Relaxed structures: CdZn2SeTe2

In CdZn2SeTe2, one Te atom in 12 (next to 2 Cd and 2 Zn) was replaced by P or As. All runs used one cell of 36 atoms, in which the atoms and the lattice relaxed.

CdZn2SeTe2 (Cm), relaxed in PBEsol:
{"group": "Cm", "cell": {"a": 14.216, "b": 4.271, "c": 6.062, "beta": 114.92}, "sites": [["Cd", "2a", 0.0086, 0, 0.5226], ["Se", "2a", 0.175, 0, 0.9399], ["Te", "2a", 0.0004, 0.5, 0.2215], ["Te", "2a", 0.3239, 0.5, 0.5836], ["Zn", "2a", 0.1696, 0.5, 0.1491], ["Zn", "2a", 0.3225, 0, 0.8333]]}

P substituting for Te (next to 2 Cd and 2 Zn) in CdZn2SeTe2 (Cm), 1 in 12, relaxed in r2SCAN:
36
Lattice="4.5243 -6.3525 5.5371 -4.5243 -6.3525 -5.5371 5.2096 0 -11.1061" pbc="T T T"
Te 2.163 -6.353 -14.302
Zn 3.455 -6.353 -11.952
Se 2.57 -8.46 -10.793
Se 2.57 -4.245 -10.793
Zn 0.198 -8.475 -10.177
Zn 0.198 -4.23 -10.177
Te 6.65 -8.441 -8.834
Te -0.492 -6.353 -8.775
Te 6.65 -4.264 -8.834
Cd 3.863 -8.48 -8.483
Cd 3.863 -4.226 -8.483
Te 3.167 -10.59 -6.774
Te 3.177 -6.353 -6.778
Te 3.167 -2.115 -6.774
Zn 7.701 -8.467 -6.402
Zn 0.568 -6.353 -6.351
Zn 7.701 -4.238 -6.402
Se -0.027 -8.463 -5.162
Se 7.078 -6.353 -5.221
Se -0.027 -4.242 -5.162
Zn -2.416 -8.463 -4.63
Zn 4.702 -6.353 -4.606
Zn -2.416 -4.242 -4.63
Te 3.987 -8.477 -3.225
Te 3.987 -4.228 -3.225
Cd 8.416 -6.353 -2.925
Cd 1.171 -8.225 -2.755
Cd 1.171 -4.48 -2.755
Te 0.575 -10.569 -1.242
P 0.54 -6.353 -1.19
Te 0.575 -2.136 -1.242
Zn 5.086 -8.471 -0.827
Zn 5.086 -4.234 -0.827
Se 4.401 -6.353 0.302
Zn 1.927 -6.353 0.664
Cd 5.746 -6.353 2.576

P substituting for Te (next to 2 Cd and 2 Zn) in CdZn2SeTe2 (Cm), 1 in 12, relaxed in PBEsol:
36
Lattice="4.483 -6.3048 5.4834 -4.483 -6.3048 -5.4834 5.1771 0 -11.0109" pbc="T T T"
Te 2.151 -6.305 -14.174
Zn 3.434 -6.305 -11.847
Se 2.562 -8.394 -10.699
Se 2.562 -4.216 -10.699
Zn 0.207 -8.413 -10.085
Zn 0.207 -4.197 -10.085
Te 6.601 -8.375 -8.762
Te 6.601 -4.235 -8.762
Te -0.485 -6.305 -8.698
Cd 3.841 -8.416 -8.407
Cd 3.841 -4.194 -8.407
Te 3.148 -10.509 -6.72
Te 3.157 -6.305 -6.724
Te 3.148 -2.1 -6.72
Zn 7.646 -8.403 -6.349
Zn 0.568 -6.305 -6.293
Zn 7.646 -4.207 -6.349
Se 7.028 -6.305 -5.178
Se -0.019 -8.401 -5.113
Se -0.019 -4.209 -5.113
Zn -2.395 -8.398 -4.586
Zn 4.667 -6.305 -4.568
Zn -2.395 -4.211 -4.586
Te 3.951 -8.414 -3.201
Te 3.951 -4.196 -3.201
Cd 8.349 -6.305 -2.903
Cd 1.164 -8.168 -2.73
Cd 1.164 -4.442 -2.73
Te 0.572 -10.489 -1.237
P 0.538 -6.305 -1.188
Te 0.572 -2.12 -1.237
Zn 5.047 -8.408 -0.823
Zn 5.047 -4.202 -0.823
Se 4.367 -6.305 0.298
Zn 1.914 -6.305 0.659
Cd 5.699 -6.305 2.553

As substituting for Te (next to 2 Cd and 2 Zn) in CdZn2SeTe2 (Cm), 1 in 12, relaxed in r2SCAN:
36
Lattice="4.5498 -6.3324 5.5705 -4.5498 -6.3324 -5.5705 5.2147 0 -11.1532" pbc="T T T"
Te 2.13 -6.332 -14.381
Zn 3.36 -6.332 -12
Se 2.55 -8.437 -10.825
Se 2.55 -4.228 -10.825
Zn 0.169 -8.45 -10.233
Zn 0.169 -4.215 -10.233
Te 6.659 -8.424 -8.844
Te -0.507 -6.332 -8.815
Te 6.659 -4.241 -8.844
Cd 3.859 -8.447 -8.519
Cd 3.859 -4.218 -8.519
Te 3.173 -10.554 -6.802
Te 3.181 -6.332 -6.801
Te 3.173 -2.111 -6.802
Zn 7.72 -8.447 -6.421
Zn 0.568 -6.332 -6.4
Zn 7.72 -4.218 -6.421
Se -0.046 -8.439 -5.207
Se 7.105 -6.332 -5.238
Se -0.046 -4.226 -5.207
Zn -2.434 -8.441 -4.656
Zn -2.434 -4.224 -4.656
Zn 4.721 -6.332 -4.641
Te 4.016 -8.443 -3.234
Te 4.016 -4.222 -3.234
Cd 8.429 -6.332 -2.932
Cd 1.202 -8.225 -2.842
Cd 1.202 -4.44 -2.842
Te 0.576 -10.516 -1.239
As 0.538 -6.332 -1.162
Te 0.576 -2.149 -1.239
Zn 5.115 -8.439 -0.833
Zn 5.115 -4.226 -0.833
Se 4.45 -6.332 0.334
Zn 1.999 -6.332 0.748
Cd 5.787 -6.332 2.615

As substituting for Te (next to 2 Cd and 2 Zn) in CdZn2SeTe2 (Cm), 1 in 12, relaxed in PBEsol:
36
Lattice="4.5078 -6.2869 5.5159 -4.5078 -6.2869 -5.5159 5.1867 0 -11.0604" pbc="T T T"
Te 2.125 -6.287 -14.256
Zn 3.341 -6.287 -11.896
Se 2.545 -8.375 -10.731
Se 2.545 -4.199 -10.731
Zn 0.181 -8.39 -10.141
Zn 0.181 -4.184 -10.141
Te 6.614 -8.363 -8.776
Te 6.614 -4.211 -8.776
Te -0.498 -6.287 -8.739
Cd 3.842 -8.387 -8.445
Cd 3.842 -4.187 -8.445
Te 3.155 -10.478 -6.75
Te 3.165 -6.287 -6.749
Te 3.155 -2.096 -6.75
Zn 7.671 -8.387 -6.371
Zn 7.671 -4.187 -6.371
Zn 0.571 -6.287 -6.343
Se -0.037 -8.379 -5.16
Se 7.058 -6.287 -5.198
Se -0.037 -4.195 -5.16
Zn -2.412 -8.38 -4.614
Zn 4.69 -6.287 -4.605
Zn -2.412 -4.194 -4.614
Te 3.98 -8.383 -3.213
Te 3.98 -4.191 -3.213
Cd 8.367 -6.287 -2.913
Cd 1.194 -8.168 -2.815
Cd 1.194 -4.406 -2.815
Te 0.573 -10.44 -1.236
As 0.534 -6.287 -1.156
Te 0.573 -2.134 -1.236
Zn 5.076 -8.379 -0.831
Zn 5.076 -4.195 -0.831
Se 4.419 -6.287 0.328
Zn 1.989 -6.287 0.744
Cd 5.739 -6.287 2.594
